Relaxed structures: MgTe

In MgTe, one Mg atom in 18 was replaced by V or As. All runs used one cell of 36 atoms, in which the atoms and the lattice relaxed.

V substituting for Mg in MgTe (P63mc), 1 in 18, spin-polarized, relaxed in r2SCAN:
{"group": "R3m", "cell": {"a": 13.737, "c": 22.281}, "sites": [["Mg", "3a", 0, 0, 0.5544], ["Mg", "3a", 0, 0, 0.889], ["Mg", "9b", 0.2204, 0.1102, 0.3861], ["Mg", "9b", 0.2219, 0.111, 0.7216], ["Mg", "9b", 0.222, 0.4439, 0.7222], ["Mg", "18c", 0, 0.3321, 0.5547], ["Te", "3a", 0, 0, 0.0149], ["Te", "3a", 0, 0, 0.3411], ["Te", "3a", 0, 0, 0.68], ["Te", "9b", 0.2214, 0.1107, 0.5122], ["Te", "9b", 0.2218, 0.1109, 0.8473], ["Te", "9b", 0.2222, 0.4444, 0.8484], ["Te", "18c", 0.0002, 0.333, 0.6804], ["V", "3a", 0, 0, 0.2168]]}

V substituting for Mg in MgTe (P63mc), 1 in 18, spin-polarized, relaxed in PBEsol:
{"group": "R3m", "cell": {"a": 13.687, "c": 22.101}, "sites": [["Mg", "3a", 0, 0, 0.5542], ["Mg", "3a", 0, 0, 0.8893], ["Mg", "9b", 0.2199, 0.1099, 0.385], ["Mg", "9b", 0.2219, 0.1109, 0.7215], ["Mg", "9b", 0.2221, 0.4442, 0.7229], ["Mg", "18c", 0.0016, 0.3347, 0.2211], ["Te", "3a", 0, 0, 0.0155], ["Te", "3a", 0, 0, 0.3385], ["Te", "3a", 0, 0, 0.6802], ["Te", "9b", 0.2197, 0.1098, 0.1831], ["Te", "9b", 0.2211, 0.1105, 0.5117], ["Te", "9b", 0.2217, 0.1108, 0.8476], ["Te", "18c", 0.0003, 0.3342, 0.3474], ["V", "3a", 0, 0, 0.216]]}

As substituting for Mg in MgTe (P63mc), 1 in 18, spin-polarized, relaxed in r2SCAN:
36
Lattice="0 7.9557 7.4704 -6.8687 3.974 -7.4663 -6.8687 -3.974 7.4663" pbc="T T T"
Te -9.182 2.685 -4.698
Te -4.576 2.685 -4.698
Te -6.879 6.686 -4.687
Te -6.879 1.358 -0.959
Te -9.299 5.254 -1.009
Te -4.459 5.254 -1.009
Te -11.475 1.321 -0.945
Te -2.283 1.321 -0.945
Te -6.879 9.187 -0.907
Mg -9.188 2.633 -0.028
Mg -4.57 2.633 -0.028
As -6.879 6.048 0.187
Te -6.879 -1.291 2.786
Te -9.157 2.691 2.775
Te -4.601 2.691 2.775
Te -11.461 6.657 2.809
Te -2.297 6.657 2.809
Te -6.879 6.665 2.93
Mg -11.463 1.364 3.638
Mg -2.295 1.364 3.638
Mg -6.879 1.352 3.714
Mg -6.879 9.377 3.701
Mg -9.2 5.308 3.755
Mg -4.557 5.308 3.755
Te -6.879 1.356 6.52
Te -9.177 5.341 6.551
Te -4.581 5.341 6.551
Mg -6.879 -1.297 7.438
Mg -11.532 6.615 7.421
Mg -2.226 6.615 7.421
Mg -6.879 6.669 7.446
Mg -9.133 2.712 7.481
Mg -4.625 2.712 7.481
Mg -9.167 5.336 11.189
Mg -4.591 5.336 11.189
Mg -6.879 1.37 11.263

As substituting for Mg in MgTe (P63mc), 1 in 18, spin-polarized, relaxed in PBEsol:
36
Lattice="0 7.9247 7.4219 -6.8416 3.954 -7.413 -6.8416 -3.954 7.413" pbc="T T T"
Te -9.151 2.677 -4.667
Te -4.553 2.677 -4.667
Te -6.852 6.665 -4.654
Te -6.852 1.356 -0.958
Te -9.263 5.245 -1
Te -4.44 5.245 -1
Te -11.431 1.308 -0.931
Te -2.272 1.308 -0.931
Te -6.852 9.058 -0.855
Mg -9.148 2.631 -0.036
Mg -4.555 2.631 -0.035
As -6.852 6.007 0.185
Te -6.852 -1.283 2.767
Te -9.117 2.685 2.753
Te -4.586 2.685 2.753
Te -11.423 6.628 2.808
Te -2.281 6.628 2.808
Te -6.852 6.647 2.898
Mg -11.417 1.367 3.604
Mg -2.287 1.367 3.604
Mg -6.852 1.35 3.682
Mg -9.158 5.29 3.727
Mg -4.545 5.29 3.727
Mg -6.852 9.349 3.668
Te -6.852 1.354 6.475
Te -9.142 5.326 6.511
Te -4.562 5.326 6.511
Mg -6.852 -1.288 7.379
Mg -9.091 2.707 7.436
Mg -4.613 2.707 7.436
Mg -11.501 6.576 7.364
Mg -6.852 6.65 7.391
Mg -2.203 6.576 7.364
Mg -9.129 5.319 11.114
Mg -4.574 5.319 11.114
Mg -6.852 1.364 11.213

As substituting for Mg in MgTe (P63mc), 1 in 18, spin-polarized, relaxed in HSE06:
36
Lattice="0 7.9558 7.4544 -6.8668 3.9808 -7.4574 -6.8668 -3.9808 7.4574" pbc="T T T"
Te -9.177 2.69 -4.692
Te -4.577 2.69 -4.692
Te -6.877 6.696 -4.682
Te -6.877 1.352 -0.958
Te -9.285 5.255 -1.001
Te -4.469 5.255 -1.001
Te -11.472 1.326 -0.945
Te -2.282 1.326 -0.945
Te -6.877 9.204 -0.913
Mg -9.184 2.631 -0.028
Mg -4.57 2.631 -0.028
As -6.877 6.073 0.179
Te -6.877 -1.295 2.782
Te -9.156 2.686 2.774
Te -4.598 2.686 2.774
Te -11.456 6.66 2.801
Te -2.298 6.66 2.801
Te -6.877 6.66 2.917
Mg -11.464 1.361 3.635
Mg -2.29 1.361 3.635
Mg -6.877 1.348 3.707
Mg -9.199 5.306 3.745
Mg -4.555 5.306 3.745
Mg -6.877 9.375 3.687
Te -6.877 1.352 6.511
Te -9.178 5.337 6.539
Te -4.576 5.337 6.539
Mg -6.877 -1.3 7.428
Mg -11.53 6.621 7.402
Mg -2.224 6.621 7.402
Mg -6.877 6.663 7.426
Mg -9.133 2.707 7.465
Mg -4.621 2.707 7.465
Mg -6.877 1.371 11.243
Mg -9.165 5.333 11.165
Mg -4.589 5.333 11.165
